Relaxed structures: MnSe

Biaxial strain was applied to MnSe in the (110) plane. Positive strain is tensile. The atoms and the rest of the lattice relaxed, so that the only stress is the imposed one.

MnSe (I-4m2), spin-polarized, relaxed in LDA (VASP):
{"group": "I-4m2", "cell": {"a": 3.975, "c": 5.439}, "sites": [["Mn", "2a", 0, 0, 0], ["Se", "2c", 0, 0.5, 0.25]]}

MnSe (I-4m2), -2% biaxial strain in the (110) plane, spin-polarized, relaxed in LDA (VASP):
{"group": "F222", "cell": {"a": 5.33, "b": 5.509, "c": 5.791}, "sites": [["Mn", "4a", 0, 0, 0], ["Se", "4d", 0.25, 0.25, 0.75]]}

MnSe (I-4m2), -1% biaxial strain in the (110) plane, spin-polarized, relaxed in LDA (VASP):
{"group": "F222", "cell": {"a": 5.384, "b": 5.565, "c": 5.707}, "sites": [["Mn", "4a", 0, 0, 0], ["Se", "4d", 0.25, 0.25, 0.75]]}

MnSe (I-4m2), +1% biaxial strain in the (110) plane, spin-polarized, relaxed in LDA (VASP):
{"group": "F222", "cell": {"a": 5.493, "b": 5.535, "c": 5.678}, "sites": [["Mn", "4a", 0, 0, 0], ["Se", "4c", 0.25, 0.25, 0.25]]}

MnSe (I-4m2), +2% biaxial strain in the (110) plane, spin-polarized, relaxed in LDA (VASP):
{"group": "F222", "cell": {"a": 5.446, "b": 5.547, "c": 5.734}, "sites": [["Mn", "4a", 0, 0, 0], ["Se", "4d", 0.25, 0.25, 0.75]]}

MnSe (I-4m2), +2% biaxial strain in the (110) plane, other dimensions held, spin-polarized, relaxed in LDA (VASP):
{"group": "F222", "cell": {"a": 5.547, "b": 5.622, "c": 5.734}, "sites": [["Mn", "4a", 0, 0, 0], ["Se", "4c", 0.25, 0.25, 0.25]]}
